Cd2Hg2S2TeSe (Pm)

Cd2Hg2S2TeSe was derived from CdHgSSe (R3m; itself made from CdS by substitution) by making a 1 + 1 superlattice of Se and Te (10-10) planes (on the ordered crystal's own axes).

Method
We optimised the atoms and lattice with plane-wave PBE in VASP, keeping the symmetry. We then ran mBJ (VASP) on the result. For comparison we relaxed it with the machine-learned potential PET-MAD-S 1.6.

Computing times, on virtual CPUs of a shared server
Method | k-points | One run
PBE (VASP) | 6×4×4 | 4.4 min on 1 CPU
mBJ (VASP) | 6×4×4 | 5.6 min on 2 CPUs
PET-MAD-S 1.6 | n/a | under 1 s on 1 CPU
One run is the wall time to compute the 8-atom cell from scratch, at fixed geometry with those k-points, plus any analysis of its bands, orbitals and charges, which differs between methods.

Spin-orbit coupling is left out of the properties listed below, though the crystal holds Hg and Te. The formation energy's elemental references include the S8 molecule.

Structure
The crystal is monoclinic (Pm). Its primitive cell in POSCAR format:
Cd2Hg2S2TeSe
1.0
-4.3819 0 0
0 -0.0001 -7.5875
0 -7.1799 2.5291
S Te Se Cd Hg
2 1 1 2 2
Direct
0 0.3742 0.1214
0.5 0.8709 0.1175
0 0.8779 0.6318
0.5 0.3766 0.6297
0 0.0104 0.0273
0.5 0.5004 0.0101
0 0.4873 0.4857
0.5 0.0024 0.4765

Properties
Method | Band gap (eV) | Formation energy (eV/atom) | Volume per atom (Å³) | Bulk modulus (GPa)
PBE | 0.00 | −0.352 | 29.84 | n/a
mBJ | 0.59 | n/a | n/a | n/a
PET-MAD-S 1.6 | n/a | −0.471 | 28.92 | 48

It has no band gap in PBE.

Stability
At 0 K, PET-MAD-S 1.6 finds no imaginary vibration in a supercell of 16 atoms.